Relaxed structures: Zr2Si

The amount of Y in Zr2Si was varied, by putting it in place of one Zr atom in cells of 24 and 6 atoms. In each cell the atoms and the lattice relaxed.

Y substituting for Zr in Zr2Si (I4/mcm), 6.25% Y, relaxed in r2SCAN:
{"group": "Imm2", "cell": {"a": 9.456, "b": 10.639, "c": 9.395}, "sites": [["Si", "8e", 0.2458, 0.1283, 0.7506], ["Si", "8e", 0.2497, 0.3751, 0.751], ["Y", "2b", 0, 0.5, 0.1546], ["Zr", "2a", 0, 0, 0.1585], ["Zr", "2a", 0, 0, 0.8422], ["Zr", "2b", 0, 0.5, 0.837], ["Zr", "4c", 0.1559, 0, 0.4999], ["Zr", "4c", 0.159, 0.5, 0.501], ["Zr", "4d", 0, 0.2482, 0.3431], ["Zr", "4d", 0, 0.2517, 0.6577], ["Zr", "8e", 0.1578, 0.2478, 0.9995]]}

Y substituting for Zr in Zr2Si (I4/mcm), 6.25% Y, relaxed in PBEsol:
{"group": "Imm2", "cell": {"a": 9.339, "b": 10.579, "c": 9.282}, "sites": [["Si", "8e", 0.2459, 0.1278, 0.7507], ["Si", "8e", 0.2497, 0.3751, 0.7511], ["Y", "2b", 0, 0.5, 0.154], ["Zr", "2a", 0, 0, 0.1587], ["Zr", "2a", 0, 0, 0.8423], ["Zr", "2b", 0, 0.5, 0.8365], ["Zr", "4c", 0.156, 0, 0.5], ["Zr", "4c", 0.1591, 0.5, 0.5008], ["Zr", "4d", 0, 0.2483, 0.3429], ["Zr", "4d", 0, 0.2518, 0.6577], ["Zr", "8e", 0.158, 0.2479, 0.9997]]}

Y substituting for Zr in Zr2Si (I4/mcm), 6.25% Y, relaxed in HSE06:
{"group": "Imm2", "cell": {"a": 9.445, "b": 10.59, "c": 9.384}, "sites": [["Si", "8e", 0.2458, 0.128, 0.7506], ["Si", "8e", 0.2496, 0.3751, 0.751], ["Y", "2b", 0, 0.5, 0.1544], ["Zr", "2a", 0, 0, 0.158], ["Zr", "2a", 0, 0, 0.8426], ["Zr", "2b", 0, 0.5, 0.8377], ["Zr", "4c", 0.1555, 0, 0.4998], ["Zr", "4c", 0.1584, 0.5, 0.5011], ["Zr", "4d", 0, 0.2482, 0.3435], ["Zr", "4d", 0, 0.2516, 0.6573], ["Zr", "8e", 0.1574, 0.2477, 0.9993]]}

Y substituting for Zr in Zr2Si (I4/mcm), 25% Y, relaxed in r2SCAN:
6
Lattice="0 0 -5.4144 3.4273 -3.4273 -2.7072 -3.3283 -3.3283 2.7072" pbc="T T T"
Zr 1.137 -4.459 -5.414
Zr -1.047 -4.474 -2.707
Y 1.077 -2.35 -2.707
Si -3.297 -3.297 -1.354
Zr -1.032 -2.29 0
Si -3.297 -3.297 1.354

Y substituting for Zr in Zr2Si (I4/mcm), 25% Y, relaxed in PBEsol:
6
Lattice="0 0 -5.3838 3.3743 -3.3743 -2.6919 -3.2869 -3.2869 2.6919" pbc="T T T"
Zr 1.117 -4.393 -5.384
Zr -1.041 -4.415 -2.692
Y 1.053 -2.321 -2.692
Si -3.255 -3.255 -1.346
Zr -1.019 -2.258 0
Si -3.255 -3.255 1.346

Y substituting for Zr in Zr2Si (I4/mcm), 25% Y, relaxed in HSE06:
6
Lattice="0 0 -5.3661 3.4361 -3.4361 -2.683 -3.3311 -3.3311 2.683" pbc="T T T"
Zr 1.13 -4.459 -5.366
Zr -1.043 -4.479 -2.683
Y 1.084 -2.353 -2.683
Si -3.3 -3.3 -1.342
Zr -1.022 -2.307 0
Si -3.3 -3.3 1.342
